Relaxed structures: CaO2

In CaO2, every Ca atom was replaced by Mg, Sr or Ba. Each began in the structure of CaO2, and the atoms and the lattice relaxed within its symmetry.

CaO2 (Pna21), relaxed in r2SCAN:
{"group": "Pna2_1", "cell": {"a": 7.036, "b": 3.581, "c": 5.907}, "sites": [["Ca", "4a", 0.1265, 0.1534, 0.9999], ["O", "4a", 0.0809, 0.3492, 0.3932], ["O", "4a", 0.1652, 0.1592, 0.5944]]}

CaO2 (Pna21), relaxed in PBEsol:
{"group": "Pna2_1", "cell": {"a": 6.999, "b": 3.568, "c": 5.865}, "sites": [["Ca", "4a", 0.126, 0.1532, 0.9999], ["O", "4a", 0.0815, 0.3501, 0.3934], ["O", "4a", 0.1661, 0.1584, 0.5941]]}

MgO2 (Pnnm), relaxed in r2SCAN:
{"group": "Pnnm", "cell": {"a": 3.819, "b": 4.829, "c": 3.117}, "sites": [["Mg", "2c", 0, 0.5, 0], ["O", "4g", 0.1564, 0.909, 0]]}

MgO2 (Pnnm), relaxed in PBEsol:
{"group": "Pnnm", "cell": {"a": 3.819, "b": 4.836, "c": 3.128}, "sites": [["Mg", "2b", 0, 0, 0.5], ["O", "4g", 0.1561, 0.5902, 0.5]]}

SrO2 (Pna21), relaxed in r2SCAN:
{"group": "Pna2_1", "cell": {"a": 7.406, "b": 3.755, "c": 6.349}, "sites": [["O", "4a", 0.0916, 0.3279, 0.3926], ["O", "4a", 0.1568, 0.1775, 0.5968], ["Sr", "4a", 0.1256, 0.1756, 0.9981]]}

SrO2 (Pna21), relaxed in PBEsol:
{"group": "Pna2_1", "cell": {"a": 7.394, "b": 3.76, "c": 6.249}, "sites": [["O", "4a", 0.089, 0.3342, 0.3944], ["O", "4a", 0.1592, 0.1715, 0.5945], ["Sr", "4a", 0.1259, 0.1683, 0.9985]]}

BaO2 (I4/mmm), relaxed in r2SCAN:
{"group": "I4/mmm", "cell": {"a": 3.81, "c": 6.858}, "sites": [["Ba", "2a", 0, 0, 0], ["O", "4e", 0, 0, 0.3921]]}

SrO2 (Pna21), held on the lattice of CaO2, relaxed in r2SCAN:
{"group": "Pna2_1", "cell": {"a": 7.036, "b": 3.581, "c": 5.908}, "sites": [["O", "4a", 0.0927, 0.3192, 0.3825], ["O", "4a", 0.1481, 0.1968, 0.6067], ["Sr", "4a", 0.1285, 0.1952, 0.9982]]}

SrO2 (Pna21), held on the lattice of CaO2, relaxed in PBEsol:
{"group": "Pna2_1", "cell": {"a": 6.999, "b": 3.568, "c": 5.865}, "sites": [["O", "4a", 0.0894, 0.3262, 0.3836], ["O", "4a", 0.1487, 0.1915, 0.605], ["Sr", "4a", 0.1297, 0.1886, 0.9988]]}
